Cubic Eu3Co3Sb4 from first principles

The starting structure is that of La3Au3Sb4 (I-43d), with La replaced by Eu, and Au replaced by Co.

VASP relaxed the atoms and the lattice in PBE+U, with PBE PAW potentials (Co, Sb, Eu), a 520 eV cutoff, Gaussian smearing of 0.1 eV, U = 6 eV on Eu f and 4×4×4 k-points along the computed cell's own vectors. The spins are collinear and spin–orbit coupling is left out, so no moment has an orbital part. An atom's moment is the part within a sphere round it, so the atoms' moments needn't add up to the cell's. In a test, such moments on V to Ni lay typically 0.2 to 0.4 μB from measured ordered moments. In a test, a search of spin orders like the one below ended with antiparallel spins for three in four known antiferromagnets, and with parallel ones for seven in eight ferromagnets.

Computing times, on virtual CPUs of a shared Intel Xeon server
Method | k-points | Work | Runs | Total CPU time
PBE+U (VASP) | 4×4×4 | 1 cell of 20 atoms, relaxed | 6 | 26 h
A total includes any relaxation, mostly from another method's geometry, and further runs for band edges, spin states, other properties or references, whose cells and meshes can differ.

The PBE+U formation energy is against the pure elements, each relaxed by the same method, and has no fitted corrections. In a test on known compounds, such values lay typically 0.05 eV per atom from measured enthalpies, and over 0.18 in one case of ten. It doesn't show whether the crystal is stable against other compounds.

Net spin moment of the 20-atom cell: PBE+U gives 48.00 μB
Formation energy: PBE+U gives −0.344 eV/atom
Volume: PBE+U gives 23.52 Å³ per atom

In PBE+U the state given has parallel spins, and no gap or one of under 0.1 eV. Its spins started with sizes of 2.5 μB on Co and 7 μB on Eu. The crystal was first relaxed from a start with the spin of Eu opposed to those of the 3d metals, and two other patterns of signs were then tried at that geometry. The lower lay 3 meV per atom of Co or Eu below the first state, so it was relaxed in its turn and is the one given. The first had antiparallel spins that don't cancel, with a net moment of 36.46 μB for this cell. So small a difference leaves the true order open. The relaxation kept the symmetry of the atoms and their starting spins. Any distortions of under 0.02 Å were then averaged out.

The crystal is cubic (I-43d). Its 20-atom cell in extended XYZ format, in Å:
20
Lattice="-4.8994 4.8994 4.8994 4.8994 -4.8994 4.8994 4.8994 4.8994 -4.8994" pbc="T T T"
Co 2.45 3.675 0
Co 7.349 1.225 0
Co 3.675 0 2.45
Co 1.225 0 7.349
Co 0 2.45 3.675
Co 0 7.349 1.225
Sb -0.684 0.684 5.583
Sb 0.684 5.583 -0.684
Sb 5.583 -0.684 0.684
Sb 4.216 4.216 4.216
Sb -1.766 3.133 1.766
Sb 1.766 -1.766 3.133
Sb 3.133 1.766 -1.766
Sb 1.766 1.766 1.766
Eu -2.45 3.675 4.899
Eu 2.45 1.225 4.899
Eu 3.675 4.899 -2.45
Eu 1.225 4.899 2.45
Eu 4.899 -2.45 3.675
Eu 4.899 2.45 1.225

Spin moments in μB, in the same order of atoms:
PBE+U: 0.89 0.89 0.89 0.89 0.89 0.89 −0.01 −0.01 −0.01 −0.01 −0.01 −0.01 −0.01 −0.01 6.70 6.70 6.70 6.70 6.70 6.70